Relaxed structures: Mg3Zn5O8

One point defect at a time was put into Mg3Zn5O8: O vacancy (site 7 of 8); Mg vacancy (site 3 of 3). The perfect cell has 48 atoms. Its lattice was held, and the atoms relaxed.

A neutral O vacancy (site 7 of 8) in Mg3Zn5O8 (P3m1), 48-atom cell, relaxed in PBEsol:
{"group": "P31m", "cell": {"a": 5.639, "c": 20.602}, "sites": [["Mg", "1a", 0, 0, 0.3757], ["Mg", "1a", 0, 0, 0.6283], ["Mg", "1a", 0, 0, 0.8763], ["Mg", "2b", "1/3", "2/3", 0.3741], ["Mg", "2b", "1/3", "2/3", 0.6272], ["Mg", "2b", "1/3", "2/3", 0.8826], ["O", "1a", 0, 0, 0.2792], ["O", "1a", 0, 0, 0.5307], ["O", "1a", 0, 0, 0.7804], ["O", "2b", "1/3", "2/3", 0.0265], ["O", "2b", "1/3", "2/3", 0.2766], ["O", "2b", "1/3", "2/3", 0.5303], ["O", "2b", "1/3", "2/3", 0.7848], ["O", "3c", 0, 0.3244, 0.1498], ["O", "3c", 0, 0.3269, 0.9084], ["O", "3c", 0, 0.3343, 0.4031], ["O", "3c", 0, 0.3346, 0.656], ["Zn", "1a", 0, 0, 0.1092], ["Zn", "2b", "1/3", "2/3", 0.1233], ["Zn", "3c", 0, 0.3021, 0.0042], ["Zn", "3c", 0, 0.3292, 0.2465], ["Zn", "3c", 0, 0.3334, 0.4993], ["Zn", "3c", 0, 0.3368, 0.7522]]}

A neutral Mg vacancy (site 3 of 3) in Mg3Zn5O8 (P3m1), 48-atom cell, spin-polarized, relaxed in PBEsol:
{"group": "P31m", "cell": {"a": 5.639, "c": 20.602}, "sites": [["Mg", "1a", 0, 0, 0.6287], ["Mg", "1a", 0, 0, 0.8763], ["Mg", "2b", "1/3", "2/3", 0.3738], ["Mg", "2b", "1/3", "2/3", 0.6281], ["Mg", "2b", "1/3", "2/3", 0.8772], ["O", "1a", 0, 0, 0.0302], ["O", "1a", 0, 0, 0.266], ["O", "1a", 0, 0, 0.5322], ["O", "1a", 0, 0, 0.7804], ["O", "2b", "1/3", "2/3", 0.0276], ["O", "2b", "1/3", "2/3", 0.2772], ["O", "2b", "1/3", "2/3", 0.5321], ["O", "2b", "1/3", "2/3", 0.781], ["O", "3c", 0, 0.3325, 0.9042], ["O", "3c", 0, 0.3335, 0.6556], ["O", "3c", 0, 0.3377, 0.152], ["O", "3c", 0, 0.3685, 0.4085], ["Zn", "1a", 0, 0, 0.1274], ["Zn", "2b", "1/3", "2/3", 0.1237], ["Zn", "3c", 0, 0.3297, 0.4992], ["Zn", "3c", 0, 0.331, 0.9997], ["Zn", "3c", 0, 0.332, 0.2496], ["Zn", "3c", 0, 0.334, 0.7509]]}
